Relaxed structures: TiSiC2

In TiSiC2, every Ti atom was replaced by Zr, Nb or Ta. Each began in the structure of TiSiC2, and the atoms and the lattice relaxed within its symmetry.

TaSiC2 (P63mc), held on the lattice of TiSiC2, relaxed in PBEsol (GPAW):
{"group": "P6_3mc", "cell": {"a": 3.227, "c": 10.283}, "sites": [["C", "2a", 0, 0, 0.0176], ["C", "2b", "1/3", "2/3", 0.7391], ["Si", "2b", "1/3", "2/3", 0.5556], ["Ta", "2a", 0, 0, 0.3118]]}
